Computed properties of LaBiS3 (P3m1)

This crystal was derived from LaYS3 (P3m1; itself made from La2O3 by substitution) by replacing Y by Bi.

We optimised the atoms and lattice with plane-wave PBE in VASP, keeping the symmetry. We then ran G0W0@PBE (ABINIT) and the hybrid HSE06@PBE (GPAW) on the result. For comparison we relaxed it with the machine-learned potential PET-OMat-S.

The G0W0@PBE gap is rough, as its k-mesh is coarse. Spin-orbit coupling is left out of the properties listed below, though the crystal holds Bi. The formation energy's elemental references include the S8 molecule.

{"space_group": "P3m1 (No. 156)", "abc_angstrom": [4.583, 4.583, 7.293], "angles": [90, 90, 120], "sites": [["S", "1b", 0.3333, 0.6667, 0.3698], ["S", "1a", 0, 0, 0.6424], ["S", "1c", 0.6667, 0.3333, 0.0146], ["Bi", "1b", 0.3333, 0.6667, 0.7482], ["La", "1a", 0, 0, 0.225]]}

La has 7 S at 2.85 to 3.06 Å; Bi has 7 S at 2.76 to 3.28 Å.

Property | Method and value
Band gap (eV) | PBE gives 1.64, G0W0@PBE gives 2.18, HSE06@PBE gives 2.28
Formation energy (eV/atom) | PBE gives −1.196, PET-OMat-S gives −1.195
Volume per atom (Å³) | PBE gives 26.54, PET-OMat-S gives 26.54
Mean static permittivity | PBE gives 35.9
Bulk modulus (GPa) | PET-OMat-S gives 51
Harmonic-mean electron mass (m_e) | PBE gives 0.565

In PBE the gap is direct; the valence edge is mainly S p; the conduction edge is mainly Bi p.

At 0 K, PBE finds no imaginary vibration at the zone centre.

Computing times, on virtual CPUs of a shared server
Method | k-points | One run
PBE (VASP) | 6×6×4 | not given
HSE06@PBE (GPAW) | 4×4×2 | 75 s on 2 CPUs
G0W0@PBE (ABINIT) | 3×3×2 | not given
PET-OMat-S | n/a | under 1 s on 1 CPU
One run is the wall time to compute the 5-atom cell from scratch, at fixed geometry with those k-points, plus any analysis of its bands, orbitals and charges, which differs between methods.